In5GaP4Bi2 (P3m1)

This crystal was built from In5GaP4Sb2 (P3m1; itself made from InP by substitution) by replacing Sb by Bi.

The geometry is from r2SCAN (500 eV cutoff) under symmetry constraints. Values from PBEsol and the machine-learned potential PET-MAD-S 1.6 follow a separate relaxation.

Computing times, on virtual CPUs of a shared AMD EPYC server
Method | k-points | One run
r2SCAN | 9×9×2 | 1.9 min on 1 CPU
PBEsol | 9×9×2 | 74 s on 1 CPU
HSE06 | 9×9×2 | 93 s on 8 CPUs
PET-MAD-S 1.6 | n/a | under 1 s on 1 CPU
One run is the wall time to compute the 12-atom cell from scratch, at fixed geometry with those k-points, plus any analysis of its bands, orbitals and charges, which differs between methods.

The formation energy's elemental references include orthorhombic P. The density of states is a broadened average over interpolated bands, and can be 20% or more from the value at the Fermi level itself.

Formation energy (eV/atom): r2SCAN gives −0.174, PBEsol gives −0.043, PET-MAD-S 1.6 gives −0.188
Volume per atom (Å³): r2SCAN gives 28.64, PBEsol gives 28.21, PET-MAD-S 1.6 gives 28.45
Bulk modulus (GPa): PBEsol gives 52, PET-MAD-S 1.6 gives 53
Density of states within 0.4 eV of E_F (states/eV per atom): r2SCAN gives 0.12, PBEsol gives 0.18
Shear modulus (GPa): PBEsol gives 19, PET-MAD-S 1.6 gives 23

It has no band gap in r2SCAN. It has none in HSE06 either.

At 0 K, r2SCAN finds a vibration that is very soft or unstable, though PBEsol finds no imaginary vibration at the zone centre.

data_In5GaP4Bi2
_symmetry_space_group_name_H-M 'P3m1'
_symmetry_Int_Tables_number 156
_cell_length_a 4.301
_cell_length_b 4.301
_cell_length_c 21.455
_cell_angle_alpha 90
_cell_angle_beta 90
_cell_angle_gamma 120
loop_
_atom_site_label
_atom_site_fract_x
_atom_site_fract_y
_atom_site_fract_z
P1 0 0 0.1185
P2 0.3333 0.6667 0.2749
P3 0 0 0.6265
P4 0.6667 0.3333 0.9789
Ga1 0 0 0.0077
In1 0.3333 0.6667 0.1547
In2 0.6667 0.3333 0.3111
In3 0 0 0.5078
In4 0.3333 0.6667 0.6634
In5 0.6667 0.3333 0.8607
Bi1 0.6667 0.3333 0.447
Bi2 0.3333 0.6667 0.7988